Relaxed structures: Ga3AlAs3Sb

In Ga3AlAs3Sb, every Al atom was replaced by B or In. Each began in the structure of Ga3AlAs3Sb, and the atoms and the lattice relaxed within its symmetry.

Ga3BAs3Sb (Cm), relaxed in PBEsol (GPAW):
{"group": "Cm", "cell": {"a": 13.171, "b": 3.921, "c": 6.842, "beta": 99.65}, "sites": [["As", "2a", 0.1919, 0, 0.0335], ["As", "2a", 0.1951, 0.5, 0.5919], ["As", "2a", 0.4434, 0.5, 0.3136], ["B", "2a", 0.2412, 0, 0.7529], ["Ga", "2a", 0.0036, 0, 0.0027], ["Ga", "2a", 0.0063, 0.5, 0.5013], ["Ga", "2a", 0.2532, 0.5, 0.2493], ["Sb", "2a", 0.4152, 0, 0.8047]]}

Ga3BAs3Sb (Cm), relaxed in PBE+D3(BJ) (CP2K):
{"group": "Cm", "cell": {"a": 13.19, "b": 3.933, "c": 6.862, "beta": 99.59}, "sites": [["As", "2a", 0.1915, 0, 0.0341], ["As", "2a", 0.1951, 0.5, 0.5907], ["As", "2a", 0.4432, 0.5, 0.3147], ["B", "2a", 0.2409, 0, 0.7534], ["Ga", "2a", 0.0035, 0, 0.0051], ["Ga", "2a", 0.0071, 0.5, 0.4999], ["Ga", "2a", 0.2527, 0.5, 0.2473], ["Sb", "2a", 0.416, 0, 0.8048]]}

Ga3InAs3Sb (Cm), relaxed in r2SCAN (VASP):
{"group": "Cm", "cell": {"a": 13.766, "b": 4.168, "c": 7.244, "beta": 99.92}, "sites": [["As", "2a", 0.0645, 0, 0.6875], ["As", "2a", 0.3115, 0.5, 0.9184], ["As", "2a", 0.3197, 0, 0.4614], ["Ga", "2a", 0.0004, 0.5, 0.5181], ["Ga", "2a", 0.2478, 0, 0.7505], ["Ga", "2a", 0.4931, 0.5, 0.9775], ["In", "2a", 0.2597, 0.5, 0.2528], ["Sb", "2a", 0.0532, 0.5, 0.1838]]}

Ga3InAs3Sb (Cm), relaxed in PBEsol (GPAW):
{"group": "Cm", "cell": {"a": 13.773, "b": 4.165, "c": 7.236, "beta": 99.95}, "sites": [["As", "2a", 0.0643, 0, 0.6874], ["As", "2a", 0.3114, 0.5, 0.9197], ["As", "2a", 0.3191, 0, 0.4595], ["Ga", "2a", 0.0004, 0.5, 0.517], ["Ga", "2a", 0.2476, 0, 0.7505], ["Ga", "2a", 0.4935, 0.5, 0.9789], ["In", "2a", 0.2595, 0.5, 0.2525], ["Sb", "2a", 0.0541, 0.5, 0.1845]]}
